Relaxed structures: SrCaU2O8

One point defect at a time was put into SrCaU2O8: O vacancy (site 2 of 4); O vacancy (site 3 of 4); U vacancy (site 1 of 2). The perfect cell has 24 atoms. In each cell the atoms and the lattice relaxed.

SrCaU2O8 (P2/m), relaxed in PBEsol (VASP):
{"group": "P2/m", "cell": {"a": 6.449, "b": 3.861, "c": 6.693, "beta": 110.34}, "sites": [["Ca", "1e", 0.5, 0.5, 0], ["O", "2m", 0.0844, 0, 0.3616], ["O", "2m", 0.3275, 0, 0.1001], ["O", "2n", 0.0804, 0.5, 0.8605], ["O", "2n", 0.3266, 0.5, 0.619], ["Sr", "1g", 0.5, 0, 0.5], ["U", "1a", 0, 0, 0], ["U", "1f", 0, 0.5, 0.5]]}

SrCaU2O8 (P2/m), relaxed in PBEsol+U (our DFT code):
{"group": "P2/m", "cell": {"a": 6.385, "b": 3.894, "c": 6.75, "beta": 110.72}, "sites": [["Ca", "1e", 0.5, 0.5, 0], ["O", "2m", 0.0837, 0, 0.3611], ["O", "2m", 0.3297, 0, 0.102], ["O", "2n", 0.0826, 0.5, 0.8614], ["O", "2n", 0.3284, 0.5, 0.6183], ["Sr", "1g", 0.5, 0, 0.5], ["U", "1a", 0, 0, 0], ["U", "1f", 0, 0.5, 0.5]]}

A neutral O vacancy (site 2 of 4) in SrCaU2O8 (P2/m), 24-atom cell, spin-polarized, relaxed in PBEsol (VASP):
23
Lattice="-3.9438 2.277 -6.0083 -3.9409 -2.2543 6.0147 -0.0182 4.5401 6.0147" pbc="T T T"
O -4.047 2.336 -4.067
O -1.969 1.137 -0.587
O -5.914 0.719 -0.17
O -3.58 4.762 -0.17
U -3.855 0.068 -0.051
U -0.099 0.057 -0.054
U -1.987 3.305 -0.051
U -5.891 3.401 0.096
O -3.974 2.294 0.444
O -3.871 -0.031 1.951
O -1.908 3.368 1.951
O -5.958 3.44 2.06
Sr -3.95 2.28 3.045
O -6.03 1.143 3.968
O -4.005 4.651 3.968
O -1.886 1.089 4.134
O -4.349 2.511 5.653
O -3.886 0.066 6.381
O -2 3.332 6.381
Ca -3.934 0.028 8.951
Sr -5.946 3.433 8.963
Ca -1.992 3.393 8.951
O -3.935 2.272 9.986

A neutral O vacancy (site 3 of 4) in SrCaU2O8 (P2/m), 24-atom cell, spin-polarized, relaxed in PBEsol (VASP):
23
Lattice="-3.9057 2.255 -6.0376 -3.9254 -2.2699 6.0442 0.0031 4.5345 6.0442" pbc="T T T"
O -4.103 2.219 -4.153
O -5.976 1.077 -0.579
O -2.056 0.679 -0.457
O -4.326 4.661 -0.334
U -2.068 3.357 0.04
O -3.964 2.221 0.412
O -3.885 -0.13 1.885
O -6.025 3.419 1.891
O -2.007 3.322 2.012
Ca -0.122 2.234 2.939
Sr -4.007 2.21 2.993
Sr -2.044 5.61 2.993
O -4.115 4.539 3.949
O -1.974 1 3.951
O -6.063 1.127 4.1
O -3.668 2.416 5.587
U -2.053 0.99 5.948
U -4.084 4.521 5.947
O -4.089 -0.012 6.392
O -5.958 3.297 6.457
Ca -2.058 3.351 9.097
O -3.905 2.184 9.995
U -3.936 2.258 11.992

A neutral O vacancy (site 3 of 4) in SrCaU2O8 (P2/m), 24-atom cell, spin-polarized, relaxed in PBEsol+U (our DFT code):
23
Lattice="-3.9286 2.2682 -5.9737 -3.9694 -2.3177 5.981 0.0225 4.5964 5.981" pbc="T T T"
O -4.135 2.239 -4.124
O -6.046 1.08 -0.554
O -2.017 0.7 -0.456
O -4.458 4.772 -0.3
U -2.054 3.384 0.041
O -4.01 2.272 0.386
O -3.91 -0.154 1.917
O -6.072 3.441 1.857
O -1.995 3.35 2.033
Ca -0.11 2.262 2.881
Sr -4.026 2.222 2.955
Sr -2.033 5.673 2.955
O -1.958 0.982 3.92
O -4.128 4.581 3.856
O -6.131 1.129 4.025
O -3.68 2.377 5.525
U -2.064 0.99 5.883
U -4.074 4.551 5.883
O -4.1 -0.044 6.357
O -6.038 3.316 6.367
Ca -2.055 3.385 9.02
O -3.895 2.184 9.901
U -3.955 2.272 11.864

A neutral O vacancy (site 3 of 4) in SrCaU2O8 (P2/m), 24-atom cell, spin-polarized, relaxed in r2SCAN (our DFT code):
23
Lattice="-3.9777 2.2965 -6.0413 -3.9587 -2.2833 6.0333 -0.0019 4.57 6.0333" pbc="T T T"
O -4.179 2.249 -4.168
O -6.057 1.107 -0.581
O -2.039 0.777 -0.452
O -4.647 4.862 -0.338
U -2.052 3.364 0.031
O -4.039 2.344 0.366
O -3.923 -0.125 1.877
O -6.109 3.48 1.865
O -1.98 3.322 2.012
Ca -0.114 2.245 2.944
Sr -4.051 2.236 2.964
Sr -2.075 5.658 2.964
O -4.158 4.58 3.91
O -2.002 0.988 3.962
O -6.142 1.156 4.072
O -3.764 2.362 5.582
U -2.088 0.982 5.941
U -4.108 4.551 5.916
O -4.043 -0.056 6.443
O -6.121 3.311 6.399
Ca -2.058 3.367 9.077
O -3.928 2.225 9.996
U -3.966 2.302 11.974

A neutral U vacancy (site 1 of 2) in SrCaU2O8 (P2/m), 24-atom cell, spin-polarized, relaxed in PBEsol (VASP):
23
Lattice="-4.1691 2.407 -5.8963 -4.1776 -2.2052 5.9669 -0.1791 4.7205 5.9669" pbc="T T T"
O -4.284 2.468 -3.443
Ca -4.248 4.758 -2.762
O -2.552 1.552 -0.356
O -4.209 4.524 -0.305
U -4.059 0.081 0.108
O -6.036 1.492 0.322
O -4.777 2.196 0.496
O -2.299 3.467 1.9
O -6.322 3.812 2.003
O -3.992 0.157 2.064
Sr -6.257 -0.979 3.017
Sr -4.285 2.436 3.017
O -2.075 1.361 4.032
O -6.406 1.55 3.971
O -4.386 4.672 4.135
O -4.248 1.891 5.539
O -4.227 0.448 5.713
U -6.438 1.455 5.927
U -2.068 1.463 5.966
O -2.515 3.546 6.34
O -5.918 3.495 6.391
Ca -2.293 3.629 8.797
O -4.258 2.453 9.478

A neutral U vacancy (site 1 of 2) in SrCaU2O8 (P2/m), 24-atom cell, spin-polarized, relaxed in PBEsol+U (our DFT code):
23
Lattice="-4.2123 2.4319 -5.8253 -4.2289 -2.2202 5.9039 -0.1917 4.7724 5.9039" pbc="T T T"
O -4.35 2.469 -3.318
Ca -4.301 4.786 -2.709
O -2.592 1.595 -0.384
O -4.254 4.559 -0.333
U -4.095 0.086 0.121
O -6.107 1.534 0.261
O -4.843 2.212 0.486
O -2.381 3.508 1.87
O -6.342 3.858 1.985
O -4.018 0.2 2.059
Sr -6.333 -0.986 2.99
Sr -4.34 2.465 2.99
O -6.463 1.612 3.921
O -2.132 1.427 3.995
O -4.417 4.684 4.11
O -4.307 1.903 5.494
O -4.263 0.47 5.719
U -6.523 1.488 5.859
U -2.105 1.472 5.903
O -2.57 3.587 6.313
O -5.967 3.544 6.364
Ca -2.35 3.659 8.689
O -4.331 2.459 9.298

A neutral U vacancy (site 1 of 2) in SrCaU2O8 (P2/m), 24-atom cell, spin-polarized, relaxed in r2SCAN (our DFT code):
23
Lattice="-4.2023 2.4262 -5.8449 -4.2349 -2.2189 5.9334 -0.1958 4.777 5.9334" pbc="T T T"
O -4.338 2.474 -3.401
Ca -4.297 4.796 -2.754
O -2.587 1.581 -0.357
O -4.251 4.567 -0.306
U -4.096 0.087 0.121
O -6.1 1.519 0.296
O -4.842 2.215 0.48
O -2.335 3.505 1.891
O -6.373 3.855 2.005
O -4.033 0.174 2.065
Sr -6.329 -0.979 3.01
Sr -4.34 2.466 3.01
O -2.12 1.399 4.015
O -6.478 1.585 3.955
O -4.442 4.722 4.128
O -4.305 1.905 5.54
O -4.279 0.468 5.723
U -6.522 1.487 5.898
U -2.1 1.493 5.932
O -2.565 3.593 6.325
O -5.982 3.541 6.377
Ca -2.344 3.668 8.773
O -4.334 2.472 9.42
